Crystal record: Hf2Zr3NbN6 (P4mm)

The starting structure is that of ZrN (Fm-3m), with 1/6 of the Zr replaced by Nb and 1/3 of the Zr replaced by Hf in one ordered arrangement.

Method
The geometry is from r2SCAN (VASP, 520 eV cutoff) under symmetry constraints. Single-point runs followed with the hybrid HSE06 (VASP). Values from the machine-learned potential PET-OMat-S follow a separate relaxation.

Computing times, on virtual CPUs of a shared Intel Xeon server
Method | k-points | One run
r2SCAN (VASP) | 11×11×3 | not given
r2SCAN (GPAW) | 11×11×3 | 23 min on 8 CPUs
TPSS (Quantum ESPRESSO) | 11×11×3 | not given
HSE06 (VASP) | 12×12×4 | not given
PET-OMat-S | n/a | under 1 s on 1 CPU
PBEsol+DMFT (w2dynamics) | 12×12×2 | not given
One run is the wall time to compute the 12-atom cell from scratch, at fixed geometry with those k-points, plus any analysis of its bands, orbitals and charges, which differs between methods. HSE06 (VASP) takes its exact exchange from every second k-point along each axis. DMFT's k-points and times are for primitive cells, which can have fewer atoms, and one run covers its bands and all the iterations of its loop.

HSE06 tends to make a metal's bands too wide and its moments too large, so a GGA is often nearer to measurement. The density of states is a broadened average over interpolated bands, and can be 20% or more from the value at the Fermi level itself.

Properties
Property | Method and value
Formation energy (eV/atom) | r2SCAN gives −1.855, PET-OMat-S gives −1.676
Bulk modulus (GPa) | PET-OMat-S gives 254
Density of states within 0.4 eV of E_F (states/eV per atom) | r2SCAN gives 0.33, HSE06 gives 0.28

Stability
At 0 K, PET-OMat-S finds it unstable, with imaginary vibration in a supercell of 48 atoms (down to 130i cm⁻¹).

Structure
data_Hf2Zr3NbN6
_symmetry_space_group_name_H-M 'P4mm'
_symmetry_Int_Tables_number 99
_cell_length_a 3.204
_cell_length_b 3.204
_cell_length_c 13.634
_cell_angle_alpha 90
_cell_angle_beta 90
_cell_angle_gamma 90
loop_
_atom_site_label
_atom_site_fract_x
_atom_site_fract_y
_atom_site_fract_z
N1 0 0 0.0001
N2 0.5 0.5 0.1625
N3 0 0 0.3376
N4 0.5 0.5 0.5053
N5 0 0 0.6638
N6 0.5 0.5 0.831
Zr1 0 0 0.1692
Zr2 0.5 0.5 0.3327
Zr3 0.5 0.5 0.9927
Nb1 0 0 0.8326
Hf1 0 0 0.4992
Hf2 0.5 0.5 0.6733